Relaxed structures: CdZnC4N4S4

One point defect at a time was put into CdZnC4N4S4: C vacancy; N vacancy; N-on-S antisite. The perfect cell has 28 atoms. Its lattice was held, and the atoms relaxed.

A neutral C vacancy in CdZnC4N4S4 (I-4), 28-atom cell, spin-polarized, relaxed in PBEsol (VASP):
27
Lattice="-5.5139 5.5139 -2.3403 -5.5139 -5.5139 -2.3403 0 0 9.3613" pbc="T T T"
N -5.992 1.52 -2.459
C -4.912 -2.481 -1.914
C -6.263 2.411 -1.742
S -9.147 -1.093 -1.369
S -4.423 -3.726 -0.972
S -2.466 0.916 -0.819
S -6.679 3.626 -0.729
C -7.83 -0.647 -0.503
N -3.643 0.281 -0.056
Cd -10.959 0.02 0.028
N -6.844 -0.373 0.075
Cd -0.217 -0.032 0.156
Zn -5.202 0.013 1.057
N -5.639 1.566 2.144
N -4.898 -1.519 2.215
C -6.074 2.471 2.753
C -4.717 -2.459 2.897
S -9.494 -1.115 3.293
S -1.707 1.198 3.281
S -6.711 3.702 3.622
S -4.424 -3.736 3.881
C -8.149 -0.635 4.095
C -3.014 0.74 4.153
N -7.151 -0.327 4.635
N -3.985 0.447 4.747
Zn -5.594 0.026 5.737
N -5.229 -1.56 6.791

A neutral N vacancy in CdZnC4N4S4 (I-4), 28-atom cell, spin-polarized, relaxed in PBEsol (VASP):
27
Lattice="-5.5139 5.5139 -2.3403 -5.5139 -5.5139 -2.3403 0 0 9.3613" pbc="T T T"
C -6.083 2.492 -1.898
C -4.729 -2.438 -1.808
S -9.376 -1.163 -1.464
S -6.684 3.753 -1.049
S -4.416 -3.722 -0.836
C -8.056 -0.697 -0.618
C -2.983 0.736 -0.544
N -7.081 -0.393 -0.035
N -3.94 0.439 0.072
Zn -5.545 0.015 1.069
N -5.152 -1.543 2.158
N -5.973 1.526 2.195
C -4.841 -2.491 2.78
C -6.241 2.438 2.886
S -9.11 -1.107 3.301
S -4.365 -3.772 3.677
S -2.424 0.961 3.717
S -6.652 3.685 3.859
C -7.805 -0.648 4.182
C -3.597 0.495 4.64
Cd -10.927 0.032 4.657
Cd -0.135 -0.028 4.678
N -6.83 -0.363 4.772
Zn -5.167 0.07 5.722
N -4.925 -1.494 6.882
N -5.677 1.564 6.868
S -1.692 1.192 7.922

A neutral N-on-S antisite in CdZnC4N4S4 (I-4), 28-atom cell, spin-polarized, relaxed in PBEsol (VASP):
28
Lattice="-5.5139 5.5139 -2.3403 -5.5139 -5.5139 -2.3403 0 0 9.3613" pbc="T T T"
N -6.075 1.481 -2.526
Cd -5.541 5.431 -2.329
C -4.822 -2.535 -1.839
C -6.29 2.398 -1.822
S -9.276 -1.177 -1.325
S -4.346 -3.832 -0.959
S -6.629 3.649 -0.829
C -7.986 -0.665 -0.457
C -2.908 0.636 -0.51
N -4.038 0.655 -0.063
N -7.038 -0.322 0.146
Zn -5.456 0.167 1.16
N -4.94 -1.414 2.157
N -5.902 1.645 2.32
Cd -5.5 -5.409 2.386
C -4.675 -2.366 2.793
C -6.25 2.594 2.92
S -9.35 -1.203 3.18
S -1.75 1.219 3.26
S -4.265 -3.646 3.723
S -6.771 3.888 3.773
C -8.027 -0.809 4.061
C -3.037 0.741 4.151
N -7.055 -0.552 4.669
N -3.984 0.416 4.765
Zn -5.556 -0.056 5.791
N -5.128 -1.572 6.922
N -1.795 0.636 8.309
